Relaxed structures from a DFT study of InGaZnO4 (R3m) with Al on 6.25% of the Zn sites (7.7×10²⁰ cm⁻³); crystal with Ga and Zn in separate layers, periodic array of neutral dopants, at the undoped r2SCAN lattice

They can include metastable forms, forms that only their symmetry keeps from distorting, and reference structures, such as a clean host or a free molecule. Many lattices were held, and may come from another functional.

A doped cell (1 Al, 16 Ga, 16 In, 64 O and 15 Zn atoms), relaxed in r2SCAN on the undoped crystal's lattice:
112
Lattice="-6.6213 3.8228 8.5883 6.6213 3.8228 8.5883 0 7.6456 -8.5883" pbc="T T T"
O 0 7.65 -6.073
O 0 3.852 -4.086
O -1.63 6.675 -4.086
O 1.63 6.675 -4.086
O -3.291 9.561 -4.117
O 0 9.574 -4.122
O 3.291 9.561 -4.117
In 0 7.655 -3.028
O -1.648 8.596 -1.973
O 1.648 8.596 -1.973
O 0 5.734 -1.818
Zn -1.647 2.867 -0.005
Zn 1.647 2.867 -0.005
Zn -3.307 5.742 -0.005
Al 0 5.734 -0.006
Zn 3.307 5.742 -0.005
Zn -1.66 8.594 -0.005
Zn 1.66 8.594 -0.005
O 0 1.906 0.547
O -1.507 4.864 0.481
O 1.507 4.864 0.481
O 0 7.475 0.481
O -3.316 7.649 0.547
O 3.316 7.649 0.547
O -1.654 10.503 0.55
O 1.654 10.503 0.55
O -4.97 10.511 0.554
O 4.97 10.511 0.554
O -1.656 2.899 2.45
O 1.656 2.899 2.45
O -3.283 5.718 2.45
O 3.283 5.718 2.45
O -1.628 8.586 2.45
O 1.628 8.586 2.45
Ga 0 1.917 2.519
O 0 5.734 2.473
Ga -3.306 7.643 2.519
Ga 3.306 7.643 2.519
O -4.962 8.599 2.516
O 4.962 8.599 2.516
Ga -4.972 10.509 2.527
Ga -1.654 10.511 2.522
Ga 1.654 10.511 2.522
Ga 4.972 10.509 2.527
O -3.317 11.465 2.514
O 0 11.467 2.508
O 3.317 11.465 2.514
Ga -1.645 4.784 2.557
Ga 1.645 4.784 2.557
Ga 0 7.634 2.557
O -4.953 4.794 4.471
O -1.646 4.784 4.49
O 1.646 4.784 4.49
O 4.953 4.794 4.471
O -3.296 7.637 4.467
O 0 7.635 4.49
O 3.296 7.637 4.467
O -1.662 10.494 4.471
O 1.662 10.494 4.471
O 0 13.38 4.475
In -3.313 11.467 5.545
In 0 11.466 5.541
In 3.313 11.467 5.545
In -1.654 2.868 5.567
In 1.654 2.868 5.567
In -3.309 5.735 5.567
In 0 5.734 5.589
In 3.309 5.735 5.567
In -4.958 8.597 5.561
In -1.655 8.599 5.567
In 1.655 8.599 5.567
In 4.958 8.597 5.561
O -3.314 3.821 6.611
O 0 3.818 6.621
O 3.314 3.821 6.611
O -4.967 6.699 6.616
O -1.659 6.692 6.621
O 1.659 6.692 6.621
O 4.967 6.699 6.616
O -3.319 9.554 6.616
O 0 9.561 6.611
O 3.319 9.554 6.616
O -1.659 12.422 6.596
O 1.659 12.422 6.596
Zn -3.316 3.82 8.579
Zn 0 3.825 8.587
Zn 3.316 3.82 8.579
Zn -1.654 6.689 8.587
Zn 1.654 6.689 8.587
Zn 0 9.563 8.579
Zn -1.649 12.428 8.567
Zn 1.649 12.428 8.567
O -3.318 5.74 9.138
O 0 5.734 9.143
O 3.318 5.74 9.138
O -1.664 8.605 9.138
O 1.664 8.605 9.138
O 0 11.473 9.142
Ga -3.312 5.736 11.11
Ga 0 5.734 11.114
Ga 3.312 5.736 11.11
O -1.657 6.691 11.096
O 1.657 6.691 11.096
Ga -1.658 8.601 11.11
Ga 1.658 8.601 11.11
O 0 9.564 11.102
Ga 0 11.475 11.116
In -1.658 6.691 14.129
In 1.658 6.691 14.129
In 0 9.559 14.133
O 0 7.65 15.184
Zn 0 7.638 17.155
